Relaxed structures: Ru7Rh2Ni

Biaxial strain was applied to Ru7Rh2Ni in the (0001) plane. Positive strain is tensile. The atoms and the rest of the lattice relaxed, so that the only stress is the imposed one.

Ru7Rh2Ni (P3m1), relaxed in HSE06:
{"group": "P3m1", "cell": {"a": 2.68, "c": 20.98}, "sites": [["Ni", "1a", 0, 0, 0.7527], ["Rh", "1c", "2/3", "1/3", 0.2494], ["Rh", "1c", "2/3", "1/3", 0.6536], ["Ru", "1a", 0, 0, 0.1462], ["Ru", "1a", 0, 0, 0.3536], ["Ru", "1a", 0, 0, 0.5518], ["Ru", "1a", 0, 0, 0.9458], ["Ru", "1c", "2/3", "1/3", 0.0472], ["Ru", "1c", "2/3", "1/3", 0.4526], ["Ru", "1c", "2/3", "1/3", 0.8471]]}

Ru7Rh2Ni (P3m1), relaxed in HISS:
{"group": "P3m1", "cell": {"a": 2.669, "c": 20.881}, "sites": [["Ni", "1a", 0, 0, 0.7532], ["Rh", "1c", "2/3", "1/3", 0.2493], ["Rh", "1c", "2/3", "1/3", 0.6533], ["Ru", "1a", 0, 0, 0.1461], ["Ru", "1a", 0, 0, 0.3538], ["Ru", "1a", 0, 0, 0.5515], ["Ru", "1a", 0, 0, 0.9459], ["Ru", "1c", "2/3", "1/3", 0.0472], ["Ru", "1c", "2/3", "1/3", 0.4524], ["Ru", "1c", "2/3", "1/3", 0.8473]]}

Ru7Rh2Ni (P3m1), -1.5% biaxial strain in the (0001) plane, relaxed in r2SCAN:
{"group": "P3m1", "cell": {"a": 2.656, "c": 21.317}, "sites": [["Ni", "1a", 0, 0, 0.7516], ["Rh", "1c", "2/3", "1/3", 0.2498], ["Rh", "1c", "2/3", "1/3", 0.6539], ["Ru", "1a", 0, 0, 0.147], ["Ru", "1a", 0, 0, 0.3533], ["Ru", "1a", 0, 0, 0.5522], ["Ru", "1a", 0, 0, 0.9458], ["Ru", "1c", "2/3", "1/3", 0.0471], ["Ru", "1c", "2/3", "1/3", 0.4527], ["Ru", "1c", "2/3", "1/3", 0.8465]]}

Ru7Rh2Ni (P3m1), -1.5% biaxial strain in the (0001) plane, relaxed in PBEsol:
{"group": "P3m1", "cell": {"a": 2.643, "c": 21.245}, "sites": [["Ni", "1a", 0, 0, 0.7514], ["Rh", "1c", "2/3", "1/3", 0.2498], ["Rh", "1c", "2/3", "1/3", 0.6537], ["Ru", "1a", 0, 0, 0.1472], ["Ru", "1a", 0, 0, 0.3531], ["Ru", "1a", 0, 0, 0.5522], ["Ru", "1a", 0, 0, 0.946], ["Ru", "1c", "2/3", "1/3", 0.0472], ["Ru", "1c", "2/3", "1/3", 0.4526], ["Ru", "1c", "2/3", "1/3", 0.8467]]}

Ru7Rh2Ni (P3m1), -1.5% biaxial strain in the (0001) plane, relaxed in HSE06:
{"group": "P3m1", "cell": {"a": 2.639, "c": 21.179}, "sites": [["Ni", "1a", 0, 0, 0.7527], ["Rh", "1c", "2/3", "1/3", 0.2494], ["Rh", "1c", "2/3", "1/3", 0.6534], ["Ru", "1a", 0, 0, 0.146], ["Ru", "1a", 0, 0, 0.3538], ["Ru", "1a", 0, 0, 0.5517], ["Ru", "1a", 0, 0, 0.946], ["Ru", "1c", "2/3", "1/3", 0.047], ["Ru", "1c", "2/3", "1/3", 0.4526], ["Ru", "1c", "2/3", "1/3", 0.8473]]}

Ru7Rh2Ni (P3m1), -1.5% biaxial strain in the (0001) plane, relaxed in HISS:
{"group": "P3m1", "cell": {"a": 2.629, "c": 21.079}, "sites": [["Ni", "1a", 0, 0, 0.7531], ["Rh", "1c", "2/3", "1/3", 0.2494], ["Rh", "1c", "2/3", "1/3", 0.6532], ["Ru", "1a", 0, 0, 0.1457], ["Ru", "1a", 0, 0, 0.354], ["Ru", "1a", 0, 0, 0.5515], ["Ru", "1a", 0, 0, 0.9461], ["Ru", "1c", "2/3", "1/3", 0.047], ["Ru", "1c", "2/3", "1/3", 0.4525], ["Ru", "1c", "2/3", "1/3", 0.8475]]}

Ru7Rh2Ni (P3m1), -3% biaxial strain in the (0001) plane, relaxed in r2SCAN:
{"group": "P3m1", "cell": {"a": 2.615, "c": 21.516}, "sites": [["Ni", "1a", 0, 0, 0.7517], ["Rh", "1c", "2/3", "1/3", 0.2498], ["Rh", "1c", "2/3", "1/3", 0.6538], ["Ru", "1a", 0, 0, 0.1468], ["Ru", "1a", 0, 0, 0.3534], ["Ru", "1a", 0, 0, 0.5519], ["Ru", "1a", 0, 0, 0.946], ["Ru", "1c", "2/3", "1/3", 0.0471], ["Ru", "1c", "2/3", "1/3", 0.4526], ["Ru", "1c", "2/3", "1/3", 0.8469]]}

Ru7Rh2Ni (P3m1), -3% biaxial strain in the (0001) plane, relaxed in PBEsol:
{"group": "P3m1", "cell": {"a": 2.602, "c": 21.44}, "sites": [["Ni", "1a", 0, 0, 0.7515], ["Rh", "1c", "2/3", "1/3", 0.2498], ["Rh", "1c", "2/3", "1/3", 0.6536], ["Ru", "1a", 0, 0, 0.1471], ["Ru", "1a", 0, 0, 0.3531], ["Ru", "1a", 0, 0, 0.552], ["Ru", "1a", 0, 0, 0.9462], ["Ru", "1c", "2/3", "1/3", 0.0472], ["Ru", "1c", "2/3", "1/3", 0.4525], ["Ru", "1c", "2/3", "1/3", 0.8471]]}

Ru7Rh2Ni (P3m1), -3% biaxial strain in the (0001) plane, relaxed in HSE06:
{"group": "P3m1", "cell": {"a": 2.599, "c": 21.372}, "sites": [["Ni", "1a", 0, 0, 0.7526], ["Rh", "1c", "2/3", "1/3", 0.2495], ["Rh", "1c", "2/3", "1/3", 0.6533], ["Ru", "1a", 0, 0, 0.1459], ["Ru", "1a", 0, 0, 0.354], ["Ru", "1a", 0, 0, 0.5516], ["Ru", "1a", 0, 0, 0.9462], ["Ru", "1c", "2/3", "1/3", 0.0468], ["Ru", "1c", "2/3", "1/3", 0.4527], ["Ru", "1c", "2/3", "1/3", 0.8474]]}

Ru7Rh2Ni (P3m1), -3% biaxial strain in the (0001) plane, relaxed in HISS:
{"group": "P3m1", "cell": {"a": 2.589, "c": 21.27}, "sites": [["Ni", "1a", 0, 0, 0.753], ["Rh", "1c", "2/3", "1/3", 0.2494], ["Rh", "1c", "2/3", "1/3", 0.6532], ["Ru", "1a", 0, 0, 0.1456], ["Ru", "1a", 0, 0, 0.3542], ["Ru", "1a", 0, 0, 0.5514], ["Ru", "1a", 0, 0, 0.9461], ["Ru", "1c", "2/3", "1/3", 0.0469], ["Ru", "1c", "2/3", "1/3", 0.4526], ["Ru", "1c", "2/3", "1/3", 0.8475]]}

Ru7Rh2Ni (P3m1), -4.5% biaxial strain in the (0001) plane, relaxed in r2SCAN:
{"group": "P3m1", "cell": {"a": 2.575, "c": 21.726}, "sites": [["Ni", "1a", 0, 0, 0.7518], ["Rh", "1c", "2/3", "1/3", 0.2497], ["Rh", "1c", "2/3", "1/3", 0.6537], ["Ru", "1a", 0, 0, 0.1467], ["Ru", "1a", 0, 0, 0.3534], ["Ru", "1a", 0, 0, 0.5516], ["Ru", "1a", 0, 0, 0.9463], ["Ru", "1c", "2/3", "1/3", 0.047], ["Ru", "1c", "2/3", "1/3", 0.4525], ["Ru", "1c", "2/3", "1/3", 0.8473]]}

Ru7Rh2Ni (P3m1), -4.5% biaxial strain in the (0001) plane, relaxed in PBEsol:
{"group": "P3m1", "cell": {"a": 2.562, "c": 21.648}, "sites": [["Ni", "1a", 0, 0, 0.7516], ["Rh", "1c", "2/3", "1/3", 0.2498], ["Rh", "1c", "2/3", "1/3", 0.6535], ["Ru", "1a", 0, 0, 0.147], ["Ru", "1a", 0, 0, 0.3531], ["Ru", "1a", 0, 0, 0.5517], ["Ru", "1a", 0, 0, 0.9464], ["Ru", "1c", "2/3", "1/3", 0.0471], ["Ru", "1c", "2/3", "1/3", 0.4524], ["Ru", "1c", "2/3", "1/3", 0.8474]]}

Ru7Rh2Ni (P3m1), -4.5% biaxial strain in the (0001) plane, relaxed in HSE06:
{"group": "P3m1", "cell": {"a": 2.559, "c": 21.566}, "sites": [["Ni", "1a", 0, 0, 0.7524], ["Rh", "1c", "2/3", "1/3", 0.2495], ["Rh", "1c", "2/3", "1/3", 0.6531], ["Ru", "1a", 0, 0, 0.1461], ["Ru", "1a", 0, 0, 0.3541], ["Ru", "1a", 0, 0, 0.5513], ["Ru", "1a", 0, 0, 0.9465], ["Ru", "1c", "2/3", "1/3", 0.0467], ["Ru", "1c", "2/3", "1/3", 0.4526], ["Ru", "1c", "2/3", "1/3", 0.8476]]}

Ru7Rh2Ni (P3m1), -4.5% biaxial strain in the (0001) plane, relaxed in HISS:
{"group": "P3m1", "cell": {"a": 2.549, "c": 21.463}, "sites": [["Ni", "1a", 0, 0, 0.7528], ["Rh", "1c", "2/3", "1/3", 0.2495], ["Rh", "1c", "2/3", "1/3", 0.653], ["Ru", "1a", 0, 0, 0.1458], ["Ru", "1a", 0, 0, 0.3543], ["Ru", "1a", 0, 0, 0.5511], ["Ru", "1a", 0, 0, 0.9464], ["Ru", "1c", "2/3", "1/3", 0.0468], ["Ru", "1c", "2/3", "1/3", 0.4525], ["Ru", "1c", "2/3", "1/3", 0.8476]]}

Ru7Rh2Ni (P3m1), -4.5% biaxial strain in the (0001) plane, other dimensions held, relaxed in r2SCAN:
{"group": "P3m1", "cell": {"a": 2.575, "c": 21.12}, "sites": [["Ni", "1a", 0, 0, 0.7513], ["Rh", "1c", "2/3", "1/3", 0.2499], ["Rh", "1c", "2/3", "1/3", 0.6546], ["Ru", "1a", 0, 0, 0.1471], ["Ru", "1a", 0, 0, 0.3532], ["Ru", "1a", 0, 0, 0.5528], ["Ru", "1a", 0, 0, 0.9455], ["Ru", "1c", "2/3", "1/3", 0.0468], ["Ru", "1c", "2/3", "1/3", 0.453], ["Ru", "1c", "2/3", "1/3", 0.8459]]}

Ru7Rh2Ni (P3m1), -4.5% biaxial strain in the (0001) plane, other dimensions held, relaxed in PBEsol:
{"group": "P3m1", "cell": {"a": 2.562, "c": 21.053}, "sites": [["Ni", "1a", 0, 0, 0.7512], ["Rh", "1c", "2/3", "1/3", 0.2499], ["Rh", "1c", "2/3", "1/3", 0.6544], ["Ru", "1a", 0, 0, 0.1472], ["Ru", "1a", 0, 0, 0.353], ["Ru", "1a", 0, 0, 0.5528], ["Ru", "1a", 0, 0, 0.9457], ["Ru", "1c", "2/3", "1/3", 0.0469], ["Ru", "1c", "2/3", "1/3", 0.4529], ["Ru", "1c", "2/3", "1/3", 0.8461]]}

Ru7Rh2Ni (P3m1), -4.5% biaxial strain in the (0001) plane, other dimensions held, relaxed in HSE06:
{"group": "P3m1", "cell": {"a": 2.559, "c": 20.983}, "sites": [["Ni", "1a", 0, 0, 0.752], ["Rh", "1c", "2/3", "1/3", 0.2496], ["Rh", "1c", "2/3", "1/3", 0.6543], ["Ru", "1a", 0, 0, 0.1463], ["Ru", "1a", 0, 0, 0.3537], ["Ru", "1a", 0, 0, 0.5525], ["Ru", "1a", 0, 0, 0.9456], ["Ru", "1c", "2/3", "1/3", 0.0465], ["Ru", "1c", "2/3", "1/3", 0.4531], ["Ru", "1c", "2/3", "1/3", 0.8464]]}

Ru7Rh2Ni (P3m1), -4.5% biaxial strain in the (0001) plane, other dimensions held, relaxed in HISS:
{"group": "P3m1", "cell": {"a": 2.549, "c": 20.882}, "sites": [["Ni", "1a", 0, 0, 0.7523], ["Rh", "1c", "2/3", "1/3", 0.2496], ["Rh", "1c", "2/3", "1/3", 0.6542], ["Ru", "1a", 0, 0, 0.1461], ["Ru", "1a", 0, 0, 0.3539], ["Ru", "1a", 0, 0, 0.5524], ["Ru", "1a", 0, 0, 0.9456], ["Ru", "1c", "2/3", "1/3", 0.0466], ["Ru", "1c", "2/3", "1/3", 0.453], ["Ru", "1c", "2/3", "1/3", 0.8464]]}
